Relaxed structures: Lu2Sn2O7

In Lu2Sn2O7, one Lu atom in 8 was replaced by Dy or Ta. All runs used one cell of 44 atoms, in which the atoms and the lattice relaxed.

Lu2Sn2O7 (Fd-3m), relaxed in PBEsol:
{"group": "Fd-3m", "origin": 2, "cell": {"a": 10.29}, "sites": [["Lu", "16c", 0, 0, 0], ["O", "8a", 0.125, 0.125, 0.125], ["O", "48f", 0.0919, 0.375, 0.875], ["Sn", "16d", 0, 0, 0.5]]}

Dy substituting for Lu in Lu2Sn2O7 (Fd-3m), 1 in 8, spin-polarized, relaxed in PBEsol:
{"group": "P2/m", "cell": {"a": 7.283, "b": 7.287, "c": 10.302, "beta": 90.07}, "sites": [["Dy", "1d", 0.5, 0, 0], ["Lu", "1a", 0, 0, 0], ["Lu", "1f", 0, 0.5, 0.5], ["Lu", "1h", 0.5, 0.5, 0.5], ["Lu", "4o", 0.2493, 0.2506, 0.7494], ["O", "2m", 0.2467, 0, 0.1601], ["O", "2m", 0.2467, 0, 0.8732], ["O", "2m", 0.2501, 0, 0.5913], ["O", "2n", 0.2495, 0.5, 0.3429], ["O", "2n", 0.2499, 0.5, 0.9081], ["O", "2n", 0.2501, 0.5, 0.6248], ["O", "4o", 0.0323, 0.2172, 0.3751], ["O", "4o", 0.0334, 0.2838, 0.125], ["O", "4o", 0.4664, 0.2852, 0.1262], ["O", "4o", 0.4669, 0.2168, 0.3751], ["Sn", "1b", 0, 0.5, 0], ["Sn", "1c", 0, 0, 0.5], ["Sn", "1e", 0.5, 0.5, 0], ["Sn", "1g", 0.5, 0, 0.5], ["Sn", "4o", 0.2494, 0.2505, 0.2506]]}

Ta substituting for Lu in Lu2Sn2O7 (Fd-3m), 1 in 8, relaxed in PBEsol:
44
Lattice="-0.0553 -5.0613 -5.17 -0.0568 -5.1282 5.2367 -10.2188 -0.1122 0.0015" pbc="T T T"
O -5.046 -4.929 -4.975
Sn -1.252 -6.335 -3.863
Ta -3.79 -4.038 -3.646
O -10.223 -5.154 -2.872
O -2.572 -5.315 -2.667
O -7.656 -4.833 -2.636
O -0.285 -7.56 -2.519
O -2.652 -2.735 -2.277
O -4.94 -5.124 -2.212
Sn -6.345 -3.903 -1.364
Lu -6.47 -8.865 -1.306
Sn -1.602 -8.733 -1.331
Sn -3.737 -6.669 -1.299
Lu -8.932 -6.341 -1.311
Lu -3.783 -1.267 -1.238
Lu -1.278 -3.873 -1.132
O -7.431 -2.4 -0.562
O -5.532 -7.075 -0.406
O -2.873 -5.204 -0.062
O -4.999 -2.932 -0.142
O -8.113 -10.193 0.018
O -7.393 -5.002 0.027
O -10.138 -2.331 0.023
O -2.447 -10.188 0.087
O -10.267 -5.305 0.142
O -0.386 -8.072 0.173
O -7.898 -7.628 0.351
O -2.457 -2.66 0.534
O -3.217 -7.706 0.629
Sn -6.468 -6.426 1.246
Lu -6.414 -1.385 1.226
Sn -9.085 -8.975 1.322
Sn -3.869 -3.973 1.262
Lu -1.397 -6.478 1.454
Lu -9.071 -4.016 1.481
O -5.463 -7.943 2.299
O -5.195 -5.243 2.339
O -4.888 -2.668 2.44
O -7.678 -2.628 2.539
O -7.785 -5.532 2.554
O -2.675 -4.994 2.597
O -9.971 -7.727 2.67
O -0.149 -5.044 3.066
Sn -9.01 -6.434 3.924
